Cubic NaBaPbReO6 from first principles

This crystal was derived from NaBa2ReO6 (Fm-3m) by replacing 50% of the Ba by Pb in an ordered pattern.

How was it computed?
PBEsol: plane-wave DFT (VASP), gave the structure
HSE06@PBE: hybrid DFT (GPAW), at the PBEsol geometry
MACE-MPA-0: machine-learned potential, relaxed for itself

Computing times, on virtual CPUs of a shared server
Method | k-points | One run
PBEsol (VASP) | 6×6×6 | not given
LAK (VASP) | 6×6×6 | not given
HSE06@PBE (GPAW) | 3×3×3 | 79 s on 4 CPUs
MACE-MPA-0 | n/a | under 1 s on 1 CPU
One run is the wall time to compute the 10-atom cell from scratch, at fixed geometry with those k-points, plus any analysis of its bands, orbitals and charges, which differs between methods.

A machine-learned potential finds that this structure, once disturbed, distorts and gains at least 49 meV per atom. The HSE06@PBE k-mesh misses a band edge, which was reached by a step of 0.08 eV along the PBEsol bands. Spin-orbit coupling is left out of the properties listed below, though the crystal holds Pb and Re. In PBEsol, the conduction edge lies off the points of symmetry and was only roughly located, which at times puts the electron mass 10% or more off.

Where are the atoms?
The crystal is cubic (F-43m). Its primitive cell in fractional coordinates:
a, b, c = 5.804, 5.804, 5.804 Å; α, β, γ = 60°, 60°, 60°
O 0.7297 0.7297 0.2703
O 0.7297 0.2703 0.7297
O 0.2703 0.7297 0.2703
O 0.7297 0.2703 0.2703
O 0.2703 0.2703 0.7297
O 0.2703 0.7297 0.7297
Na 0 0 0
Pb 0.75 0.75 0.75
Ba 0.25 0.25 0.25
Re 0.5 0.5 0.5

Na has 6 O at 2.22 Å; Re has 6 O at 1.89 Å.

What does the calculation predict?
Property | Method and value
Band gap (eV) | PBEsol gives 1.83, HSE06@PBE gives 3.45
Formation energy (eV/atom) | PBEsol gives −1.891, MACE-MPA-0 gives −1.973
Volume per atom (Å³) | PBEsol gives 13.82, MACE-MPA-0 gives 14.51
Harmonic-mean electron mass (m_e) | PBEsol gives 0.835
Mean electronic permittivity | PBEsol gives 5.93

In PBEsol the gap is nearly direct; the valence edge is mainly O p; the conduction edge is mainly Re d.

What is known of its stability?
At 0 K, PBEsol finds it unstable, with imaginary vibration at the zone centre (down to 169i cm⁻¹).